Tetragonal Ru2W2CN from first principles

This crystal was derived from Ti2W2CN (I-4m2; itself made from Ti2N by substitution) by replacing Ti by Ru.

Method
We optimised the atoms and lattice with plane-wave r2SCAN in our DFT code, keeping the symmetry. For comparison we relaxed it with PBEsol (our DFT code).

Computing times, on virtual CPUs of a shared AMD EPYC server
Method | k-points | One run
r2SCAN (our DFT code) | 12×12×12 | 99 s on 1 CPU
PBEsol (our DFT code) | 12×12×12 | 58 s on 1 CPU
TPSS (VASP) | 12×12×12 | not given
HSE06 (our DFT code) | 10×10×10 | 65 s on 8 CPUs
One run is the wall time to compute the 6-atom cell from scratch, at fixed geometry with those k-points, plus any analysis of its bands, orbitals and charges, which differs between methods.

A machine-learned potential finds that this structure, once disturbed, distorts and gains at least 21 meV per atom. The formation energy's elemental references include diamond-cubic C. The plasma energy is the unscreened one, from the bands' slopes on the Fermi surface, which was sampled on a fine grid of its own, and not on the k-mesh. It is not the plasmon's energy, which is shifted by transitions between bands. Among metals that have been measured, Drude fits to optical data mostly come within 10% of such values for simple and noble metals. They are up to about 40% lower for transition metals and their compounds, and lower still for strongly correlated ones. The mean over directions is a root mean square. Spin-orbit coupling can matter with W: in tests on metals with 5d elements, it lowered the plasma energy by 5% typically and 17% at most. The product ρλ of resistivity and mean free path follows from the Fermi surface alone, which was sampled on a fine grid of its own, and not on the k-mesh. It assumes one mean free path λ for all electrons, and gives neither ρ nor λ by itself. The smaller it is, the less resistivity a thin film's or wire's surfaces add. As a guide to real films it is rough: among metals that have been measured, fits to resistivity against thickness match it for some, and are larger for most, at times tenfold. The mean over directions is a harmonic one, and can be far from the value in any one direction: here the values in the basal plane and along c differ by a factor of up to 1.6. Spin-orbit coupling can matter with W: in tests on W and Pt, it raised ρλ by 10 to 25%.

Structure
The crystal is tetragonal (I-4m2). Its primitive cell in POSCAR format:
Ru2W2CN
1.0
-2.1102 2.1102 4.0183
2.1102 -2.1102 4.0183
2.1102 2.1102 -4.0183
C N Ru W
1 1 2 2
Direct
0.75 0.25 0.5
0 0 0
0.0163 0.5163 0.5
0.4837 0.9837 0.5
0.2475 0.2475 0
0.7525 0.7525 0

Stability
At 0 K, PBEsol finds it unstable, with imaginary vibration at the zone centre (down to 81i cm⁻¹). In r2SCAN it is unstable against its elements.

Properties
Property | r2SCAN | PBEsol
Formation energy (eV/atom) | 0.211 | 0.156
Volume per atom (Å³) | 11.93 | 11.76
Drude plasma energy (mean over directions), in eV | 4.59 | 4.70
Resistivity times mean free path, ρλ (mean over directions), in 10⁻¹⁶ Ω m² | 8.2 | 8.0

It has no band gap in r2SCAN, and the states at the Fermi level are mainly Ru d and W d. It has none in HSE06 either.